Relaxed structures: Bi2OS2

In Bi2OS2 at 2 GPa, every S atom was replaced by Se or Te. Each began in the structure of Bi2OS2, and the atoms and the lattice relaxed at 2 GPa within its symmetry.

Bi2OS2 (P4/nmm), at 2 GPa, relaxed in rev-vdW-DF2 (VASP):
{"group": "P4/nmm", "origin": 2, "cell": {"a": 3.946, "c": 13.703}, "sites": [["Bi", "2c", 0.25, 0.25, 0.3702], ["Bi", "2c", 0.25, 0.25, 0.9074], ["O", "2a", 0.25, 0.75, 0], ["S", "2c", 0.25, 0.25, 0.187], ["S", "2c", 0.25, 0.25, 0.6064]]}

Bi2OSe2 (P4/nmm), at 2 GPa, relaxed in rev-vdW-DF2 (VASP):
{"group": "P4/nmm", "origin": 2, "cell": {"a": 4.039, "c": 14.411}, "sites": [["Bi", "2c", 0.25, 0.25, 0.3669], ["Bi", "2c", 0.25, 0.25, 0.914], ["O", "2a", 0.25, 0.75, 0], ["Se", "2c", 0.25, 0.25, 0.1831], ["Se", "2c", 0.25, 0.25, 0.5985]]}

Bi2OTe2 (P4/nmm), at 2 GPa, relaxed in rev-vdW-DF2 (VASP):
{"group": "P4/nmm", "origin": 2, "cell": {"a": 4.18, "c": 15.692}, "sites": [["Bi", "2c", 0.25, 0.25, 0.3594], ["Bi", "2c", 0.25, 0.25, 0.9244], ["O", "2a", 0.25, 0.75, 0], ["Te", "2c", 0.25, 0.25, 0.1773], ["Te", "2c", 0.25, 0.25, 0.5875]]}
